Relaxed structures: Ag3O4

Films of Ag3O4 with (010) faces were cut to different thicknesses. Each has the bulk's composition, and bare surfaces. The in-plane lattice was held at the bulk's, and all atoms relaxed.

Ag3O4 (P21/c), relaxed in PBE (Quantum ESPRESSO):
{"group": "P2_1/c", "cell": {"a": 3.789, "b": 9.291, "c": 5.721, "beta": 104.41}, "sites": [["Ag", "2d", 0.5, 0, 0.5], ["Ag", "4e", 0.206, 0.6413, 0.4488], ["O", "4e", 0.0353, 0.5431, 0.7293], ["O", "4e", 0.4442, 0.6919, 0.1689]]}

The (010) surface of Ag3O4 (P21/c), 4.6 Å film, relaxed in PBE (Quantum ESPRESSO):
7
Lattice="5.7214 -0.0023 0 -0.9418 3.6703 0 0 0 16.5564" pbc="T T F"
O 4.037 1.787 6.684
Ag 2.39 2.801 7.133
O 0.526 3.502 7.584
Ag -0.471 1.835 8.278
O 4.254 0.166 8.972
Ag 2.39 0.867 9.423
O 0.743 1.881 9.872

The (010) surface of Ag3O4 (P21/c), 9.3 Å film, relaxed in PBE (Quantum ESPRESSO):
14
Lattice="5.7214 -0.0023 0 -0.9418 3.6703 0 0 0 21.1895" pbc="T T F"
O 4.182 1.919 6.613
Ag 2.448 2.815 7.066
O 0.632 3.548 7.869
Ag 5.217 1.848 8.318
O 4.174 0.197 8.887
Ag 2.367 0.796 9.594
O 0.569 1.714 10.07
O 3.43 1.713 11.119
Ag 5.228 0.795 11.596
O 1.313 0.198 12.303
Ag 2.356 1.849 12.871
O 3.493 3.547 13.32
Ag -0.412 2.816 14.123
O 1.321 1.92 14.577

The (010) surface of Ag3O4 (P21/c), 13.9 Å film, relaxed in PBE (Quantum ESPRESSO):
21
Lattice="5.7214 -0.0023 0 -0.9418 3.6703 0 0 0 25.8226" pbc="T T F"
O 4.215 1.854 6.613
Ag 2.482 2.758 7.061
O 0.662 3.492 7.858
Ag 5.25 1.791 8.317
O 4.206 0.143 8.898
Ag 2.39 0.741 9.581
O 0.606 1.656 10.072
O 3.408 1.63 11.134
Ag 5.249 0.747 11.588
O 1.281 0.129 12.526
Ag 2.39 1.834 12.911
O 3.499 3.539 13.297
Ag -0.469 2.921 14.234
O 1.371 2.038 14.689
O 4.173 2.012 15.751
Ag 2.39 2.927 16.242
O 0.574 3.525 16.924
Ag -0.471 1.877 17.506
O 4.117 0.176 17.964
Ag 2.298 0.91 18.762
O 0.565 1.814 19.209
